Relaxed structures: YCd2SbO6

In YCd2SbO6, one Sb atom in 4 was replaced by P, Mo or Sn. All runs used one cell of 40 atoms, in which the atoms and the lattice relaxed.

YCd2SbO6 (R3), relaxed in PBEsol:
{"group": "R3", "cell": {"a": 5.584, "c": 14.547}, "sites": [["Cd", "3a", 0, 0, 0.2724], ["Cd", "3a", 0, 0, 0.7776], ["O", "9b", 0.0085, 0.3894, 0.2334], ["O", "9b", 0.0664, 0.6953, 0.0749], ["Sb", "3a", 0, 0, 0.4946], ["Y", "3a", 0, 0, 0]]}

YCd2SbO6 (R3), relaxed in r2SCAN+D3(BJ)-ATM:
{"group": "R3", "cell": {"a": 5.59, "c": 14.499}, "sites": [["Cd", "3a", 0, 0, 0.2719], ["Cd", "3a", 0, 0, 0.7765], ["O", "9b", 0.0107, 0.3917, 0.2333], ["O", "9b", 0.0684, 0.6962, 0.0754], ["Sb", "3a", 0, 0, 0.4947], ["Y", "3a", 0, 0, 0.0001]]}

YCd2SbO6 (R3), relaxed in PBE0:
{"group": "R3", "cell": {"a": 5.583, "c": 14.562}, "sites": [["Cd", "3a", 0, 0, 0.2721], ["Cd", "3a", 0, 0, 0.777], ["O", "9b", 0.0113, 0.3919, 0.2329], ["O", "9b", 0.0686, 0.6965, 0.0757], ["Sb", "3a", 0, 0, 0.4945], ["Y", "3a", 0, 0, 0]]}

P substituting for Sb in YCd2SbO6 (R3), 1 in 4, relaxed in r2SCAN:
{"group": "R3", "cell": {"a": 11.078, "c": 14.349}, "sites": [["Cd", "3a", 0, 0, 0.2769], ["Cd", "3a", 0, 0, 0.7738], ["Cd", "9b", 0.0131, 0.5087, 0.2661], ["Cd", "9b", 0.1701, 0.3461, 0.109], ["O", "9b", 0.0109, 0.6452, 0.4049], ["O", "9b", 0.0199, 0.2023, 0.7412], ["O", "9b", 0.0226, 0.851, 0.8968], ["O", "9b", 0.0285, 0.1401, 0.4202], ["O", "9b", 0.0319, 0.3559, 0.904], ["O", "9b", 0.1407, 0.6695, 0.9008], ["O", "9b", 0.144, 0.1136, 0.5617], ["O", "9b", 0.1775, 0.4831, 0.744], ["P", "3a", 0, 0, 0.4963], ["Sb", "9b", 0.1666, 0.8313, 0.8272], ["Y", "3a", 0, 0, 0.9994], ["Y", "9b", 0.0023, 0.5001, 0.0011]]}

P substituting for Sb in YCd2SbO6 (R3), 1 in 4, relaxed in PBEsol:
{"group": "R3", "cell": {"a": 11.046, "c": 14.343}, "sites": [["Cd", "3a", 0, 0, 0.2767], ["Cd", "3a", 0, 0, 0.7745], ["Cd", "9b", 0.0135, 0.5093, 0.2661], ["Cd", "9b", 0.1698, 0.3461, 0.1098], ["O", "9b", 0.0102, 0.6459, 0.4045], ["O", "9b", 0.0198, 0.2014, 0.7403], ["O", "9b", 0.0213, 0.8508, 0.8971], ["O", "9b", 0.0282, 0.1403, 0.42], ["O", "9b", 0.0306, 0.3556, 0.9041], ["O", "9b", 0.1409, 0.6685, 0.9012], ["O", "9b", 0.1446, 0.1143, 0.5619], ["O", "9b", 0.1771, 0.4838, 0.7435], ["P", "3a", 0, 0, 0.4961], ["Sb", "9b", 0.1665, 0.8312, 0.8272], ["Y", "3a", 0, 0, 0.9992], ["Y", "9b", 0.0027, 0.5, 0.0012]]}

P substituting for Sb in YCd2SbO6 (R3), 1 in 4, relaxed in r2SCAN+D3(BJ)-ATM:
{"group": "R3", "cell": {"a": 11.059, "c": 14.295}, "sites": [["Cd", "3a", 0, 0, 0.2767], ["Cd", "3a", 0, 0, 0.7731], ["Cd", "9b", 0.0133, 0.5088, 0.2659], ["Cd", "9b", 0.17, 0.3463, 0.1084], ["O", "9b", 0.0105, 0.6451, 0.4048], ["O", "9b", 0.02, 0.2024, 0.7411], ["O", "9b", 0.0223, 0.8507, 0.8968], ["O", "9b", 0.0289, 0.1403, 0.4205], ["O", "9b", 0.0321, 0.3559, 0.9043], ["O", "9b", 0.1408, 0.6694, 0.901], ["O", "9b", 0.1441, 0.1134, 0.5622], ["O", "9b", 0.1774, 0.4832, 0.744], ["P", "3a", 0, 0, 0.4967], ["Sb", "9b", 0.1665, 0.8312, 0.8273], ["Y", "3a", 0, 0, 0.9992], ["Y", "9b", 0.0022, 0.5, 0.0011]]}

P substituting for Sb in YCd2SbO6 (R3), 1 in 4, relaxed in PBE0:
{"group": "R3", "cell": {"a": 11.046, "c": 14.368}, "sites": [["Cd", "3a", 0, 0, 0.2764], ["Cd", "3a", 0, 0, 0.7746], ["Cd", "9b", 0.0131, 0.5088, 0.266], ["Cd", "9b", 0.1706, 0.3458, 0.1095], ["O", "9b", 0.0118, 0.6453, 0.4053], ["O", "9b", 0.0193, 0.2021, 0.7417], ["O", "9b", 0.023, 0.851, 0.8971], ["O", "9b", 0.0272, 0.1393, 0.4196], ["O", "9b", 0.0316, 0.3558, 0.9038], ["O", "9b", 0.1407, 0.6699, 0.9008], ["O", "9b", 0.1436, 0.1144, 0.5603], ["O", "9b", 0.1775, 0.4831, 0.7446], ["P", "3a", 0, 0, 0.4952], ["Sb", "9b", 0.1668, 0.8317, 0.8272], ["Y", "3a", 0, 0, 0.9997], ["Y", "9b", 0.0028, 0.5001, 0.0012]]}

P substituting for Sb in YCd2SbO6 (R3), 1 in 4, relaxed in HSE06:
{"group": "R3", "cell": {"a": 11.047, "c": 14.376}, "sites": [["Cd", "3a", 0, 0, 0.2764], ["Cd", "3a", 0, 0, 0.7748], ["Cd", "9b", 0.0131, 0.5088, 0.2661], ["Cd", "9b", 0.1706, 0.3457, 0.1097], ["O", "9b", 0.0119, 0.6453, 0.4053], ["O", "9b", 0.0192, 0.202, 0.7417], ["O", "9b", 0.0231, 0.8511, 0.8971], ["O", "9b", 0.0271, 0.1393, 0.4195], ["O", "9b", 0.0316, 0.3558, 0.9037], ["O", "9b", 0.1407, 0.6698, 0.9008], ["O", "9b", 0.1436, 0.1144, 0.5602], ["O", "9b", 0.1776, 0.4832, 0.7446], ["P", "3a", 0, 0, 0.4951], ["Sb", "9b", 0.1668, 0.8317, 0.8272], ["Y", "3a", 0, 0, 0.9997], ["Y", "9b", 0.0029, 0.5002, 0.0012]]}

Mo substituting for Sb in YCd2SbO6 (R3), 1 in 4, spin-polarized, relaxed in r2SCAN:
{"group": "R3", "cell": {"a": 11.193, "c": 14.533}, "sites": [["Cd", "3a", 0, 0, 0.2751], ["Cd", "3a", 0, 0, 0.7762], ["Cd", "9b", 0.1658, 0.3341, 0.1088], ["Cd", "9b", 0.1664, 0.8328, 0.6055], ["Mo", "3a", 0, 0, 0.4983], ["O", "9b", 0.0145, 0.6488, 0.4096], ["O", "9b", 0.0159, 0.1465, 0.4097], ["O", "9b", 0.0208, 0.2013, 0.7408], ["O", "9b", 0.0283, 0.3572, 0.8984], ["O", "9b", 0.0295, 0.8574, 0.8996], ["O", "9b", 0.1432, 0.6722, 0.9001], ["O", "9b", 0.1582, 0.1347, 0.5675], ["O", "9b", 0.1819, 0.4801, 0.7412], ["Sb", "9b", 0.1664, 0.8327, 0.8277], ["Y", "3a", 0, 0, 0.9998], ["Y", "9b", 0.0017, 0.5002, 0.0004]]}

Mo substituting for Sb in YCd2SbO6 (R3), 1 in 4, spin-polarized, relaxed in PBEsol:
{"group": "R3", "cell": {"a": 11.159, "c": 14.518}, "sites": [["Cd", "3a", 0, 0, 0.2754], ["Cd", "3a", 0, 0, 0.7765], ["Cd", "9b", 0.0003, 0.5009, 0.2723], ["Cd", "9b", 0.1654, 0.3345, 0.1091], ["Mo", "3a", 0, 0, 0.4985], ["O", "9b", 0.0137, 0.6497, 0.4091], ["O", "9b", 0.0165, 0.1468, 0.4102], ["O", "9b", 0.0207, 0.2004, 0.74], ["O", "9b", 0.027, 0.3571, 0.8985], ["O", "9b", 0.028, 0.857, 0.8997], ["O", "9b", 0.1433, 0.671, 0.9006], ["O", "9b", 0.1579, 0.1341, 0.5679], ["O", "9b", 0.1815, 0.4807, 0.7406], ["Sb", "9b", 0.1663, 0.8325, 0.8276], ["Y", "3a", 0, 0, 0.9995], ["Y", "9b", 0.0018, 0.5001, 0.0003]]}

Mo substituting for Sb in YCd2SbO6 (R3), 1 in 4, spin-polarized, relaxed in r2SCAN+D3(BJ)-ATM:
{"group": "R3", "cell": {"a": 11.174, "c": 14.483}, "sites": [["Cd", "3a", 0, 0, 0.275], ["Cd", "3a", 0, 0, 0.7759], ["Cd", "9b", 0.1658, 0.3342, 0.1085], ["Cd", "9b", 0.1663, 0.8328, 0.6052], ["Mo", "3a", 0, 0, 0.4983], ["O", "9b", 0.0145, 0.6488, 0.4096], ["O", "9b", 0.0159, 0.1466, 0.4096], ["O", "9b", 0.0207, 0.2012, 0.7408], ["O", "9b", 0.0282, 0.3571, 0.8985], ["O", "9b", 0.0295, 0.8574, 0.8998], ["O", "9b", 0.1433, 0.6722, 0.9003], ["O", "9b", 0.1585, 0.1349, 0.5677], ["O", "9b", 0.1818, 0.4801, 0.7412], ["Sb", "9b", 0.1664, 0.8328, 0.8278], ["Y", "3a", 0, 0, 0.9999], ["Y", "9b", 0.0016, 0.5002, 0.0004]]}

Mo substituting for Sb in YCd2SbO6 (R3), 1 in 4, spin-polarized, relaxed in PBE0:
{"group": "R3", "cell": {"a": 11.156, "c": 14.547}, "sites": [["Cd", "3a", 0, 0, 0.2754], ["Cd", "3a", 0, 0, 0.7762], ["Cd", "9b", 0.166, 0.3347, 0.109], ["Cd", "9b", 0.1664, 0.833, 0.6054], ["Mo", "3a", 0, 0, 0.4979], ["O", "9b", 0.0144, 0.6485, 0.4097], ["O", "9b", 0.0164, 0.1467, 0.4097], ["O", "9b", 0.0206, 0.2013, 0.7413], ["O", "9b", 0.0286, 0.3569, 0.8984], ["O", "9b", 0.0294, 0.857, 0.8994], ["O", "9b", 0.1434, 0.6724, 0.8998], ["O", "9b", 0.1577, 0.1346, 0.5674], ["O", "9b", 0.1817, 0.4802, 0.7415], ["Sb", "9b", 0.1665, 0.8327, 0.8275], ["Y", "3a", 0, 0, 0.9997], ["Y", "9b", 0.0014, 0.5002, 0.0002]]}

Sn substituting for Sb in YCd2SbO6 (R3), 1 in 4, spin-polarized, relaxed in r2SCAN:
{"group": "R3", "cell": {"a": 11.203, "c": 14.648}, "sites": [["Cd", "3a", 0, 0, 0.2789], ["Cd", "3a", 0, 0, 0.7798], ["Cd", "9b", 0.1658, 0.8317, 0.1134], ["Cd", "9b", 0.1668, 0.8321, 0.6062], ["O", "9b", 0.0104, 0.1473, 0.4038], ["O", "9b", 0.0151, 0.646, 0.4093], ["O", "9b", 0.0185, 0.1998, 0.7426], ["O", "9b", 0.0273, 0.3567, 0.8985], ["O", "9b", 0.0311, 0.8589, 0.9001], ["O", "9b", 0.1448, 0.6727, 0.8983], ["O", "9b", 0.1686, 0.1445, 0.5658], ["O", "9b", 0.1794, 0.4794, 0.7413], ["Sb", "9b", 0.0001, 0.4987, 0.4944], ["Sn", "3a", 0, 0, 0.4958], ["Y", "3a", 0, 0, 0.0012], ["Y", "9b", 0.1665, 0.8326, 0.3334]]}

Sn substituting for Sb in YCd2SbO6 (R3), 1 in 4, spin-polarized, relaxed in PBEsol:
{"group": "R3", "cell": {"a": 11.17, "c": 14.642}, "sites": [["Cd", "3a", 0, 0, 0.2794], ["Cd", "3a", 0, 0, 0.7802], ["Cd", "9b", 0.1662, 0.8316, 0.114], ["Cd", "9b", 0.1664, 0.8322, 0.6063], ["O", "9b", 0.0105, 0.148, 0.4035], ["O", "9b", 0.0143, 0.6465, 0.4086], ["O", "9b", 0.0181, 0.1988, 0.742], ["O", "9b", 0.0262, 0.3564, 0.8989], ["O", "9b", 0.0297, 0.8588, 0.9003], ["O", "9b", 0.1447, 0.6714, 0.8985], ["O", "9b", 0.1696, 0.1453, 0.5661], ["O", "9b", 0.1789, 0.4801, 0.7409], ["Sb", "9b", 0.1655, 0.3334, 0.8278], ["Sn", "3a", 0, 0, 0.4957], ["Y", "3a", 0, 0, 0.001], ["Y", "9b", 0.1664, 0.8327, 0.3334]]}

Sn substituting for Sb in YCd2SbO6 (R3), 1 in 4, spin-polarized, relaxed in r2SCAN+D3(BJ)-ATM:
{"group": "R3", "cell": {"a": 11.184, "c": 14.598}, "sites": [["Cd", "3a", 0, 0, 0.2785], ["Cd", "3a", 0, 0, 0.7796], ["Cd", "9b", 0.1657, 0.8316, 0.1132], ["Cd", "9b", 0.1669, 0.8321, 0.6061], ["O", "9b", 0.0103, 0.1472, 0.4037], ["O", "9b", 0.0151, 0.646, 0.4092], ["O", "9b", 0.0184, 0.1997, 0.7426], ["O", "9b", 0.0272, 0.3567, 0.8986], ["O", "9b", 0.0311, 0.8589, 0.9003], ["O", "9b", 0.1448, 0.6727, 0.8985], ["O", "9b", 0.1687, 0.1446, 0.5658], ["O", "9b", 0.1794, 0.4795, 0.7413], ["Sb", "9b", 0.0001, 0.4987, 0.4946], ["Sn", "3a", 0, 0, 0.4959], ["Y", "3a", 0, 0, 0.0013], ["Y", "9b", 0.1664, 0.8326, 0.3335]]}

Sn substituting for Sb in YCd2SbO6 (R3), 1 in 4, spin-polarized, relaxed in HSE06:
{"group": "R3", "cell": {"a": 11.171, "c": 14.671}, "sites": [["Cd", "3a", 0, 0, 0.2797], ["Cd", "3a", 0, 0, 0.7803], ["Cd", "9b", 0.0002, 0.5018, 0.7808], ["Cd", "9b", 0.1672, 0.8316, 0.6063], ["O", "9b", 0.0093, 0.1459, 0.4033], ["O", "9b", 0.0158, 0.6464, 0.4097], ["O", "9b", 0.0179, 0.1996, 0.7429], ["O", "9b", 0.027, 0.3565, 0.898], ["O", "9b", 0.0318, 0.859, 0.9001], ["O", "9b", 0.1454, 0.6729, 0.8979], ["O", "9b", 0.1688, 0.1448, 0.5654], ["O", "9b", 0.1795, 0.4793, 0.7415], ["Sb", "9b", 0.0003, 0.4986, 0.4942], ["Sn", "3a", 0, 0, 0.4967], ["Y", "3a", 0, 0, 0.0013], ["Y", "9b", 0.1666, 0.832, 0.3331]]}
